Relaxed structures: Pb3ZrTi2O9

A uniaxial stress strained Pb3ZrTi2O9 along [001]. Positive strain is tensile. The atoms and the rest of the lattice relaxed, so that the only stress is the imposed one.

Pb3ZrTi2O9 (P4mm), -1% uniaxial strain along [001], relaxed in LDA (VASP):
{"group": "P4mm", "cell": {"a": 3.94, "c": 12.24}, "sites": [["O", "1b", 0.5, 0.5, 0.3532], ["O", "1b", 0.5, 0.5, 0.6734], ["O", "1b", 0.5, 0.5, 0.9957], ["O", "2c", 0, 0.5, 0.1533], ["O", "2c", 0, 0.5, 0.5089], ["O", "2c", 0, 0.5, 0.8308], ["Pb", "1a", 0, 0, 0.0235], ["Pb", "1a", 0, 0, 0.3854], ["Pb", "1a", 0, 0, 0.7039], ["Ti", "1b", 0.5, 0.5, 0.5272], ["Ti", "1b", 0.5, 0.5, 0.8508], ["Zr", "1b", 0.5, 0.5, 0.1913]]}

Pb3ZrTi2O9 (P4mm), -0.5% uniaxial strain along [001], relaxed in LDA (VASP):
{"group": "P4mm", "cell": {"a": 3.934, "c": 12.302}, "sites": [["O", "1b", 0.5, 0.5, 0.3529], ["O", "1b", 0.5, 0.5, 0.6729], ["O", "1b", 0.5, 0.5, 0.9952], ["O", "2c", 0, 0.5, 0.153], ["O", "2c", 0, 0.5, 0.5087], ["O", "2c", 0, 0.5, 0.8305], ["Pb", "1a", 0, 0, 0.024], ["Pb", "1a", 0, 0, 0.3858], ["Pb", "1a", 0, 0, 0.7043], ["Ti", "1b", 0.5, 0.5, 0.5276], ["Ti", "1b", 0.5, 0.5, 0.8511], ["Zr", "1b", 0.5, 0.5, 0.1919]]}

Pb3ZrTi2O9 (P4mm), +0.5% uniaxial strain along [001], relaxed in LDA (VASP):
{"group": "P4mm", "cell": {"a": 3.923, "c": 12.426}, "sites": [["O", "1b", 0.5, 0.5, 0.3523], ["O", "1b", 0.5, 0.5, 0.672], ["O", "1b", 0.5, 0.5, 0.9941], ["O", "2c", 0, 0.5, 0.1527], ["O", "2c", 0, 0.5, 0.5083], ["O", "2c", 0, 0.5, 0.8299], ["Pb", "1a", 0, 0, 0.025], ["Pb", "1a", 0, 0, 0.3866], ["Pb", "1a", 0, 0, 0.705], ["Ti", "1b", 0.5, 0.5, 0.5285], ["Ti", "1b", 0.5, 0.5, 0.8517], ["Zr", "1b", 0.5, 0.5, 0.1932]]}

Pb3ZrTi2O9 (P4mm), +1% uniaxial strain along [001], relaxed in LDA (VASP):
{"group": "P4mm", "cell": {"a": 3.918, "c": 12.487}, "sites": [["O", "1b", 0.5, 0.5, 0.352], ["O", "1b", 0.5, 0.5, 0.6716], ["O", "1b", 0.5, 0.5, 0.9936], ["O", "2c", 0, 0.5, 0.1525], ["O", "2c", 0, 0.5, 0.5081], ["O", "2c", 0, 0.5, 0.8296], ["Pb", "1a", 0, 0, 0.0255], ["Pb", "1a", 0, 0, 0.387], ["Pb", "1a", 0, 0, 0.7053], ["Ti", "1b", 0.5, 0.5, 0.5289], ["Ti", "1b", 0.5, 0.5, 0.852], ["Zr", "1b", 0.5, 0.5, 0.1938]]}

Pb3ZrTi2O9 (P4mm), +1% uniaxial strain along [001], other dimensions held, relaxed in LDA (VASP):
{"group": "P4mm", "cell": {"a": 3.927, "c": 12.487}, "sites": [["O", "1b", 0.5, 0.5, 0.3517], ["O", "1b", 0.5, 0.5, 0.6714], ["O", "1b", 0.5, 0.5, 0.9935], ["O", "2c", 0, 0.5, 0.1526], ["O", "2c", 0, 0.5, 0.5081], ["O", "2c", 0, 0.5, 0.8295], ["Pb", "1a", 0, 0, 0.0259], ["Pb", "1a", 0, 0, 0.3874], ["Pb", "1a", 0, 0, 0.7056], ["Ti", "1b", 0.5, 0.5, 0.5288], ["Ti", "1b", 0.5, 0.5, 0.8519], ["Zr", "1b", 0.5, 0.5, 0.1936]]}
